Relaxed structures: InAlAsSb

A uniaxial stress strained InAlAsSb along [010]. Positive strain is tensile. Indices refer to the conventional cell of the ordered crystal (Pmm2). On the tetragonal axes of the simpler crystal in which Al and In aren't told apart, [010] is of the type <100>. The atoms and the rest of the lattice relaxed, so that the only stress is the imposed one.

InAlAsSb (Pmm2), relaxed in r2SCAN (our DFT code):
{"group": "Pmm2", "cell": {"a": 4.318, "b": 4.339, "c": 12.222}, "sites": [["Al", "1b", 0, 0.5, 0.883], ["Al", "1c", 0.5, 0, 0.0982], ["As", "1a", 0, 0, 0.9895], ["As", "1d", 0.5, 0.5, 0.778], ["In", "1b", 0, 0.5, 0.367], ["In", "1c", 0.5, 0, 0.6522], ["Sb", "1a", 0, 0, 0.509], ["Sb", "1d", 0.5, 0.5, 0.2232]]}

InAlAsSb (Pmm2), relaxed in PBEsol (our DFT code):
{"group": "Pmm2", "cell": {"a": 4.311, "b": 4.33, "c": 12.136}, "sites": [["Al", "1b", 0, 0.5, 0.883], ["Al", "1c", 0.5, 0, 0.098], ["As", "1a", 0, 0, 0.9894], ["As", "1d", 0.5, 0.5, 0.7778], ["In", "1b", 0, 0.5, 0.3672], ["In", "1c", 0.5, 0, 0.6521], ["Sb", "1a", 0, 0, 0.509], ["Sb", "1d", 0.5, 0.5, 0.2235]]}

InAlAsSb (Pmm2), relaxed in BEEF-vdW (VASP):
{"group": "Pmm2", "cell": {"a": 4.375, "b": 4.408, "c": 12.463}, "sites": [["Al", "1b", 0, 0.5, 0.8839], ["Al", "1c", 0.5, 0, 0.0977], ["As", "1a", 0, 0, 0.9896], ["As", "1d", 0.5, 0.5, 0.7791], ["In", "1b", 0, 0.5, 0.3665], ["In", "1c", 0.5, 0, 0.6528], ["Sb", "1a", 0, 0, 0.5086], ["Sb", "1d", 0.5, 0.5, 0.2217]]}

InAlAsSb (Pmm2), relaxed in HISS+SOC (our DFT code):
{"group": "Pmm2", "cell": {"a": 4.291, "b": 4.309, "c": 12.165}, "sites": [["Al", "1b", 0, 0.5, 0.8825], ["Al", "1c", 0.5, 0, 0.0991], ["As", "1a", 0, 0, 0.9899], ["As", "1d", 0.5, 0.5, 0.7764], ["In", "1b", 0, 0.5, 0.3675], ["In", "1c", 0.5, 0, 0.6512], ["Sb", "1a", 0, 0, 0.5088], ["Sb", "1d", 0.5, 0.5, 0.2246]]}

InAlAsSb (Pmm2), -1.2% uniaxial strain along [010], relaxed in r2SCAN (our DFT code):
{"group": "Pmm2", "cell": {"a": 4.287, "b": 4.319, "c": 12.297}, "sites": [["Al", "1b", 0, 0.5, 0.9021], ["Al", "1c", 0.5, 0, 0.1174], ["As", "1a", 0, 0, 0.0099], ["As", "1d", 0.5, 0.5, 0.2218], ["In", "1b", 0, 0.5, 0.3486], ["In", "1c", 0.5, 0, 0.6335], ["Sb", "1a", 0, 0, 0.4906], ["Sb", "1d", 0.5, 0.5, 0.7761]]}

InAlAsSb (Pmm2), -1.2% uniaxial strain along [010], relaxed in PBEsol (our DFT code):
{"group": "Pmm2", "cell": {"a": 4.278, "b": 4.313, "c": 12.216}, "sites": [["Al", "1b", 0, 0.5, 0.9022], ["Al", "1c", 0.5, 0, 0.1175], ["As", "1a", 0, 0, 0.0099], ["As", "1d", 0.5, 0.5, 0.222], ["In", "1b", 0, 0.5, 0.3487], ["In", "1c", 0.5, 0, 0.6334], ["Sb", "1a", 0, 0, 0.4906], ["Sb", "1d", 0.5, 0.5, 0.7757]]}

InAlAsSb (Pmm2), -1.2% uniaxial strain along [010], relaxed in BEEF-vdW (VASP):
{"group": "Pmm2", "cell": {"a": 4.356, "b": 4.378, "c": 12.526}, "sites": [["Al", "1b", 0, 0.5, 0.9024], ["Al", "1c", 0.5, 0, 0.1165], ["As", "1a", 0, 0, 0.0098], ["As", "1d", 0.5, 0.5, 0.2207], ["In", "1b", 0, 0.5, 0.3479], ["In", "1c", 0.5, 0, 0.634], ["Sb", "1a", 0, 0, 0.491], ["Sb", "1d", 0.5, 0.5, 0.7776]]}

InAlAsSb (Pmm2), -1.2% uniaxial strain along [010], relaxed in HISS+SOC (our DFT code):
{"group": "Pmm2", "cell": {"a": 4.258, "b": 4.293, "c": 12.237}, "sites": [["Al", "1b", 0, 0.5, 0.9011], ["Al", "1c", 0.5, 0, 0.1179], ["As", "1a", 0, 0, 0.0095], ["As", "1d", 0.5, 0.5, 0.2234], ["In", "1b", 0, 0.5, 0.3496], ["In", "1c", 0.5, 0, 0.633], ["Sb", "1a", 0, 0, 0.4908], ["Sb", "1d", 0.5, 0.5, 0.7747]]}

InAlAsSb (Pmm2), +1.2% uniaxial strain along [010], relaxed in r2SCAN (our DFT code):
{"group": "Pmm2", "cell": {"a": 4.317, "b": 4.391, "c": 12.145}, "sites": [["Al", "1b", 0, 0.5, 0.8834], ["Al", "1c", 0.5, 0, 0.0983], ["As", "1a", 0, 0, 0.9889], ["As", "1d", 0.5, 0.5, 0.7778], ["In", "1b", 0, 0.5, 0.3676], ["In", "1c", 0.5, 0, 0.6529], ["Sb", "1a", 0, 0, 0.5086], ["Sb", "1d", 0.5, 0.5, 0.2225]]}

InAlAsSb (Pmm2), +1.2% uniaxial strain along [010], relaxed in PBEsol (our DFT code):
{"group": "Pmm2", "cell": {"a": 4.31, "b": 4.382, "c": 12.054}, "sites": [["Al", "1b", 0, 0.5, 0.8835], ["Al", "1c", 0.5, 0, 0.0982], ["As", "1a", 0, 0, 0.9887], ["As", "1d", 0.5, 0.5, 0.7776], ["In", "1b", 0, 0.5, 0.3677], ["In", "1c", 0.5, 0, 0.653], ["Sb", "1a", 0, 0, 0.5086], ["Sb", "1d", 0.5, 0.5, 0.2227]]}

InAlAsSb (Pmm2), +1.2% uniaxial strain along [010], relaxed in BEEF-vdW (VASP):
{"group": "Pmm2", "cell": {"a": 4.374, "b": 4.461, "c": 12.387}, "sites": [["Al", "1b", 0, 0.5, 0.8843], ["Al", "1c", 0.5, 0, 0.098], ["As", "1a", 0, 0, 0.9891], ["As", "1d", 0.5, 0.5, 0.7789], ["In", "1b", 0, 0.5, 0.367], ["In", "1c", 0.5, 0, 0.6535], ["Sb", "1a", 0, 0, 0.5082], ["Sb", "1d", 0.5, 0.5, 0.221]]}

InAlAsSb (Pmm2), +1.2% uniaxial strain along [010], relaxed in HISS+SOC (our DFT code):
{"group": "Pmm2", "cell": {"a": 4.29, "b": 4.361, "c": 12.091}, "sites": [["Al", "1b", 0, 0.5, 0.8829], ["Al", "1c", 0.5, 0, 0.0993], ["As", "1a", 0, 0, 0.9893], ["As", "1d", 0.5, 0.5, 0.7761], ["In", "1b", 0, 0.5, 0.3681], ["In", "1c", 0.5, 0, 0.6519], ["Sb", "1a", 0, 0, 0.5084], ["Sb", "1d", 0.5, 0.5, 0.224]]}

InAlAsSb (Pmm2), +2.4% uniaxial strain along [010], relaxed in r2SCAN (our DFT code):
{"group": "Pmm2", "cell": {"a": 4.316, "b": 4.443, "c": 12.067}, "sites": [["Al", "1b", 0, 0.5, 0.8838], ["Al", "1c", 0.5, 0, 0.0985], ["As", "1a", 0, 0, 0.9883], ["As", "1d", 0.5, 0.5, 0.7776], ["In", "1b", 0, 0.5, 0.3681], ["In", "1c", 0.5, 0, 0.6537], ["Sb", "1a", 0, 0, 0.5082], ["Sb", "1d", 0.5, 0.5, 0.2218]]}

InAlAsSb (Pmm2), +2.4% uniaxial strain along [010], relaxed in PBEsol (our DFT code):
{"group": "Pmm2", "cell": {"a": 4.309, "b": 4.434, "c": 11.971}, "sites": [["Al", "1b", 0, 0.5, 0.884], ["Al", "1c", 0.5, 0, 0.0983], ["As", "1a", 0, 0, 0.988], ["As", "1d", 0.5, 0.5, 0.7775], ["In", "1b", 0, 0.5, 0.3682], ["In", "1c", 0.5, 0, 0.6539], ["Sb", "1a", 0, 0, 0.5082], ["Sb", "1d", 0.5, 0.5, 0.2219]]}

InAlAsSb (Pmm2), +2.4% uniaxial strain along [010], relaxed in BEEF-vdW (VASP):
{"group": "Pmm2", "cell": {"a": 4.372, "b": 4.514, "c": 12.31}, "sites": [["Al", "1b", 0, 0.5, 0.8847], ["Al", "1c", 0.5, 0, 0.0982], ["As", "1a", 0, 0, 0.9886], ["As", "1d", 0.5, 0.5, 0.7787], ["In", "1b", 0, 0.5, 0.3675], ["In", "1c", 0.5, 0, 0.6543], ["Sb", "1a", 0, 0, 0.5078], ["Sb", "1d", 0.5, 0.5, 0.2203]]}

InAlAsSb (Pmm2), +2.4% uniaxial strain along [010], relaxed in HISS+SOC (our DFT code):
{"group": "Pmm2", "cell": {"a": 4.288, "b": 4.413, "c": 12.016}, "sites": [["Al", "1b", 0, 0.5, 0.8833], ["Al", "1c", 0.5, 0, 0.0995], ["As", "1a", 0, 0, 0.9888], ["As", "1d", 0.5, 0.5, 0.7759], ["In", "1b", 0, 0.5, 0.3686], ["In", "1c", 0.5, 0, 0.6527], ["Sb", "1a", 0, 0, 0.508], ["Sb", "1d", 0.5, 0.5, 0.2233]]}

InAlAsSb (Pmm2), +2.4% uniaxial strain along [010], other dimensions held, relaxed in r2SCAN (our DFT code):
{"group": "Pmm2", "cell": {"a": 4.318, "b": 4.443, "c": 12.222}, "sites": [["Al", "1b", 0, 0.5, 0.8836], ["Al", "1c", 0.5, 0, 0.099], ["As", "1a", 0, 0, 0.9887], ["As", "1d", 0.5, 0.5, 0.7771], ["In", "1b", 0, 0.5, 0.3681], ["In", "1c", 0.5, 0, 0.6531], ["Sb", "1a", 0, 0, 0.5081], ["Sb", "1d", 0.5, 0.5, 0.2223]]}

InAlAsSb (Pmm2), +2.4% uniaxial strain along [010], other dimensions held, relaxed in PBEsol (our DFT code):
{"group": "Pmm2", "cell": {"a": 4.311, "b": 4.434, "c": 12.136}, "sites": [["Al", "1b", 0, 0.5, 0.8839], ["Al", "1c", 0.5, 0, 0.0986], ["As", "1a", 0, 0, 0.9884], ["As", "1d", 0.5, 0.5, 0.777], ["In", "1b", 0, 0.5, 0.3683], ["In", "1c", 0.5, 0, 0.6535], ["Sb", "1a", 0, 0, 0.508], ["Sb", "1d", 0.5, 0.5, 0.2223]]}

InAlAsSb (Pmm2), +2.4% uniaxial strain along [010], other dimensions held, relaxed in BEEF-vdW (VASP):
{"group": "Pmm2", "cell": {"a": 4.375, "b": 4.514, "c": 12.463}, "sites": [["Al", "1b", 0, 0.5, 0.8846], ["Al", "1c", 0.5, 0, 0.0985], ["As", "1a", 0, 0, 0.9889], ["As", "1d", 0.5, 0.5, 0.7783], ["In", "1b", 0, 0.5, 0.3675], ["In", "1c", 0.5, 0, 0.6538], ["Sb", "1a", 0, 0, 0.5077], ["Sb", "1d", 0.5, 0.5, 0.2207]]}

InAlAsSb (Pmm2), +2.4% uniaxial strain along [010], other dimensions held, relaxed in HISS+SOC (our DFT code):
{"group": "Pmm2", "cell": {"a": 4.292, "b": 4.413, "c": 12.162}, "sites": [["Al", "1b", 0, 0.5, 0.8831], ["Al", "1c", 0.5, 0, 0.0999], ["As", "1a", 0, 0, 0.9891], ["As", "1d", 0.5, 0.5, 0.7755], ["In", "1b", 0, 0.5, 0.3686], ["In", "1c", 0.5, 0, 0.6521], ["Sb", "1a", 0, 0, 0.5079], ["Sb", "1d", 0.5, 0.5, 0.2238]]}
